Relaxed structures: Sn5SSe3Te

Hydrostatic pressure was applied to Sn5SSe3Te. The atoms and the lattice relaxed at each pressure.

Sn5SSe3Te (R3m), relaxed in MS1 (VASP):
{"group": "R3m", "cell": {"a": 4.26, "c": 52.959}, "sites": [["S", "3a", 0, 0, 0.5046], ["Se", "3a", 0, 0, 0.3005], ["Se", "3a", 0, 0, 0.6999], ["Se", "3a", 0, 0, 0.9011], ["Sn", "3a", 0, 0, 0.1979], ["Sn", "3a", 0, 0, 0.396], ["Sn", "3a", 0, 0, 0.5973], ["Sn", "3a", 0, 0, 0.8035], ["Sn", "3a", 0, 0, 0.9967], ["Te", "3a", 0, 0, 0.1026]]}

Sn5SSe3Te (R3m), at 1 GPa, relaxed in PBEsol (VASP):
{"group": "R3m", "cell": {"a": 4.205, "c": 51.27}, "sites": [["S", "3a", 0, 0, 0.4974], ["Se", "3a", 0, 0, 0.1009], ["Se", "3a", 0, 0, 0.3019], ["Se", "3a", 0, 0, 0.7013], ["Sn", "3a", 0, 0, 0.0017], ["Sn", "3a", 0, 0, 0.1942], ["Sn", "3a", 0, 0, 0.4012], ["Sn", "3a", 0, 0, 0.6025], ["Sn", "3a", 0, 0, 0.8007], ["Te", "3a", 0, 0, 0.8982]]}

Sn5SSe3Te (R3m), at 1 GPa, relaxed in r2SCAN (VASP) (doubtful: the cell's symmetry or starting geometry may have kept it from a lower structure):
{"group": "R3m", "cell": {"a": 4.254, "c": 51.939}, "sites": [["S", "3a", 0, 0, 0.5021], ["Se", "3a", 0, 0, 0.2984], ["Se", "3a", 0, 0, 0.6977], ["Se", "3a", 0, 0, 0.8988], ["Sn", "3a", 0, 0, 0.1998], ["Sn", "3a", 0, 0, 0.398], ["Sn", "3a", 0, 0, 0.5992], ["Sn", "3a", 0, 0, 0.8059], ["Sn", "3a", 0, 0, 0.9987], ["Te", "3a", 0, 0, 0.1015]]}

Sn5SSe3Te (R3m), at 2 GPa, relaxed in PBEsol (VASP):
{"group": "R3m", "cell": {"a": 4.184, "c": 50.951}, "sites": [["S", "3a", 0, 0, 0.4974], ["Se", "3a", 0, 0, 0.1009], ["Se", "3a", 0, 0, 0.302], ["Se", "3a", 0, 0, 0.7013], ["Sn", "3a", 0, 0, 0.0017], ["Sn", "3a", 0, 0, 0.1941], ["Sn", "3a", 0, 0, 0.4012], ["Sn", "3a", 0, 0, 0.6024], ["Sn", "3a", 0, 0, 0.8007], ["Te", "3a", 0, 0, 0.8981]]}

Sn5SSe3Te (R3m), at 2 GPa, relaxed in r2SCAN (VASP):
{"group": "R3m", "cell": {"a": 4.23, "c": 51.686}, "sites": [["S", "3a", 0, 0, 0.4985], ["Se", "3a", 0, 0, 0.1016], ["Se", "3a", 0, 0, 0.3027], ["Se", "3a", 0, 0, 0.702], ["Sn", "3a", 0, 0, 0.0009], ["Sn", "3a", 0, 0, 0.1937], ["Sn", "3a", 0, 0, 0.4004], ["Sn", "3a", 0, 0, 0.6016], ["Sn", "3a", 0, 0, 0.7999], ["Te", "3a", 0, 0, 0.8988]]}

Sn5SSe3Te (R3m), at 3 GPa, relaxed in PBEsol (VASP):
{"group": "R3m", "cell": {"a": 4.164, "c": 50.662}, "sites": [["S", "3a", 0, 0, 0.5026], ["Se", "3a", 0, 0, 0.2986], ["Se", "3a", 0, 0, 0.698], ["Se", "3a", 0, 0, 0.899], ["Sn", "3a", 0, 0, 0.1993], ["Sn", "3a", 0, 0, 0.3976], ["Sn", "3a", 0, 0, 0.5988], ["Sn", "3a", 0, 0, 0.806], ["Sn", "3a", 0, 0, 0.9983], ["Te", "3a", 0, 0, 0.1019]]}

Sn5SSe3Te (R3m), at 3 GPa, relaxed in r2SCAN (VASP):
{"group": "R3m", "cell": {"a": 4.209, "c": 51.278}, "sites": [["S", "3a", 0, 0, 0.5025], ["Se", "3a", 0, 0, 0.2986], ["Se", "3a", 0, 0, 0.698], ["Se", "3a", 0, 0, 0.8991], ["Sn", "3a", 0, 0, 0.1995], ["Sn", "3a", 0, 0, 0.3977], ["Sn", "3a", 0, 0, 0.5989], ["Sn", "3a", 0, 0, 0.8057], ["Sn", "3a", 0, 0, 0.9984], ["Te", "3a", 0, 0, 0.1017]]}

Sn5SSe3Te (R3m), at 4 GPa, relaxed in PBEsol (VASP):
{"group": "R3m", "cell": {"a": 4.146, "c": 50.352}, "sites": [["S", "3a", 0, 0, 0.5026], ["Se", "3a", 0, 0, 0.2986], ["Se", "3a", 0, 0, 0.698], ["Se", "3a", 0, 0, 0.899], ["Sn", "3a", 0, 0, 0.1992], ["Sn", "3a", 0, 0, 0.3976], ["Sn", "3a", 0, 0, 0.5988], ["Sn", "3a", 0, 0, 0.8061], ["Sn", "3a", 0, 0, 0.9983], ["Te", "3a", 0, 0, 0.1019]]}

Sn5SSe3Te (R3m), at 4 GPa, relaxed in r2SCAN (VASP):
{"group": "R3m", "cell": {"a": 4.189, "c": 51.003}, "sites": [["S", "3a", 0, 0, 0.4974], ["Se", "3a", 0, 0, 0.1008], ["Se", "3a", 0, 0, 0.302], ["Se", "3a", 0, 0, 0.7013], ["Sn", "3a", 0, 0, 0.0017], ["Sn", "3a", 0, 0, 0.1943], ["Sn", "3a", 0, 0, 0.4012], ["Sn", "3a", 0, 0, 0.6024], ["Sn", "3a", 0, 0, 0.8006], ["Te", "3a", 0, 0, 0.8982]]}

Sn5SSe3Te (R3m), at 4 GPa, relaxed in MS1 (VASP):
{"group": "R3m", "cell": {"a": 4.177, "c": 50.852}, "sites": [["S", "3a", 0, 0, 0.5025], ["Se", "3a", 0, 0, 0.2986], ["Se", "3a", 0, 0, 0.698], ["Se", "3a", 0, 0, 0.8992], ["Sn", "3a", 0, 0, 0.1996], ["Sn", "3a", 0, 0, 0.3978], ["Sn", "3a", 0, 0, 0.5989], ["Sn", "3a", 0, 0, 0.8055], ["Sn", "3a", 0, 0, 0.9983], ["Te", "3a", 0, 0, 0.1017]]}
